Relaxed structures: Ta4Cr

In Ta4Cr, every Ta atom was replaced by V, Nb or Hf. Each began in the structure of Ta4Cr, and the atoms and the lattice relaxed within its symmetry.

Ta4Cr (I4/m), relaxed in PBEsol:
{"group": "I4/m", "cell": {"a": 7.214, "c": 3.156}, "sites": [["Cr", "2a", 0, 0, 0], ["Ta", "8h", 0.0907, 0.7134, 0.5]]}

Ta4Cr (I4/m), relaxed in HSE06:
{"group": "I4/m", "cell": {"a": 7.313, "c": 3.154}, "sites": [["Cr", "2a", 0, 0, 0], ["Ta", "8h", 0.0872, 0.7182, 0.5]]}

Ta4Cr (I4/m), relaxed in HSEsol:
{"group": "I4/m", "cell": {"a": 7.256, "c": 3.131}, "sites": [["Cr", "2a", 0, 0, 0], ["Ta", "8h", 0.0874, 0.7179, 0.5]]}

V4Cr (I4/m), relaxed in HSEsol:
{"group": "I4/m", "cell": {"a": 6.567, "c": 2.861}, "sites": [["Cr", "2a", 0, 0, 0], ["V", "8h", 0.0913, 0.7107, 0.5]]}

Nb4Cr (I4/m), relaxed in PBEsol:
{"group": "I4/m", "cell": {"a": 7.16, "c": 3.174}, "sites": [["Cr", "2a", 0, 0, 0], ["Nb", "8h", 0.0954, 0.7097, 0.5]]}

Nb4Cr (I4/m), relaxed in HSEsol:
{"group": "I4/m", "cell": {"a": 7.214, "c": 3.121}, "sites": [["Cr", "2a", 0, 0, 0], ["Nb", "8h", 0.0914, 0.7145, 0.5]]}

Hf4Cr (I4/m), relaxed in r2SCAN:
{"group": "I4/m", "cell": {"a": 7.793, "c": 3.298}, "sites": [["Cr", "2a", 0, 0, 0], ["Hf", "8h", 0.0862, 0.7333, 0.5]]}

Hf4Cr (I4/m), relaxed in HSE06:
{"group": "I4/m", "cell": {"a": 7.904, "c": 3.29}, "sites": [["Cr", "2a", 0, 0, 0], ["Hf", "8h", 0.0854, 0.7378, 0.5]]}

Hf4Cr (I4/m), relaxed in HSEsol:
{"group": "I4/m", "cell": {"a": 7.819, "c": 3.259}, "sites": [["Cr", "2a", 0, 0, 0], ["Hf", "8h", 0.0855, 0.7373, 0.5]]}

Hf4Cr (I4/m), held on the lattice of Ta4Cr, relaxed in PBEsol:
{"group": "I4/m", "cell": {"a": 7.214, "c": 3.156}, "sites": [["Cr", "2a", 0, 0, 0], ["Hf", "8h", 0.0862, 0.7237, 0.5]]}

Hf4Cr (I4/m), held on the lattice of Ta4Cr, relaxed in r2SCAN:
{"group": "I4/m", "cell": {"a": 7.279, "c": 3.169}, "sites": [["Cr", "2a", 0, 0, 0], ["Hf", "8h", 0.0862, 0.7255, 0.5]]}

Hf4Cr (I4/m), held on the lattice of Ta4Cr, relaxed in HSEsol:
{"group": "I4/m", "cell": {"a": 7.256, "c": 3.131}, "sites": [["Cr", "2a", 0, 0, 0], ["Hf", "8h", 0.0858, 0.7279, 0.5]]}
